Lu4AlGa3O12 (R3)

Lu4AlGa3O12 was modelled from ScAlO3 (R32; itself made from Al2O3 by substitution) by replacing Sc by Lu, then replacing 75% of the Al by Ga in an ordered pattern.

How was it computed?
PBE: plane-wave DFT (VASP), gave the structure
HSE06: hybrid DFT (VASP), at the PBE geometry
MACE-MPA-0: machine-learned potential, relaxed for itself

Computing times, on virtual CPUs of a shared server
Method | k-points | One run
PBE (VASP) | 4×4×4 | 4.8 min on 2 CPUs
MS2 (VASP) | 4×4×4 | 5.8 min on 4 CPUs
HSE06 (VASP) | 2×2×2 | 12 min on 4 CPUs
MACE-MPA-0 | n/a | under 1 s on 1 CPU
One run is the wall time to compute the 20-atom cell from scratch, at fixed geometry with those k-points, plus any analysis of its bands, orbitals and charges, which differs between methods.

PBE (VASP): With the Lu_3 pseudopotential, Lu's bonds to O and F come out up to about 1% shorter than in all-electron runs with the same functional, and volumes up to 4% smaller.

Where are the atoms?
data_Lu4AlGa3O12
_symmetry_space_group_name_H-M 'R3'
_symmetry_Int_Tables_number 146
_cell_length_a 5.325
_cell_length_b 5.325
_cell_length_c 28.555
_cell_angle_alpha 90
_cell_angle_beta 90
_cell_angle_gamma 120
loop_
_atom_site_label
_atom_site_fract_x
_atom_site_fract_y
_atom_site_fract_z
O1 0.0515 0.3876 0.1666
O2 0.005 0.278 0.002
O3 0.3219 0.3232 0.2507
O4 0.3314 0.3204 0.0824
Ga1 0 0 0.4464
Ga2 0 0 0.948
Al1 0 0 0.0497
Ga3 0 0 0.5513
Lu1 0 0 0.1961
Lu2 0 0 0.6962
Lu3 0 0 0.3045
Lu4 0 0 0.8024

What does the calculation predict?
Property | Method and value
Band gap (eV) | PBE gives 3.25, HSE06 gives 4.99
Formation energy (eV/atom) | PBE gives −2.802, MACE-MPA-0 gives −2.968
Volume per atom (Å³) | PBE gives 11.69, MACE-MPA-0 gives 11.65
Bulk modulus (GPa) | MACE-MPA-0 gives 179
Harmonic-mean electron mass (m_e) | PBE gives 0.344
Harmonic-mean hole mass (m_e) | PBE gives 1.86

In PBE the gap is indirect; the valence edge is mainly O p.

What is known of its stability?
At 0 K, MACE-MPA-0 finds no imaginary vibration in a supercell of 80 atoms.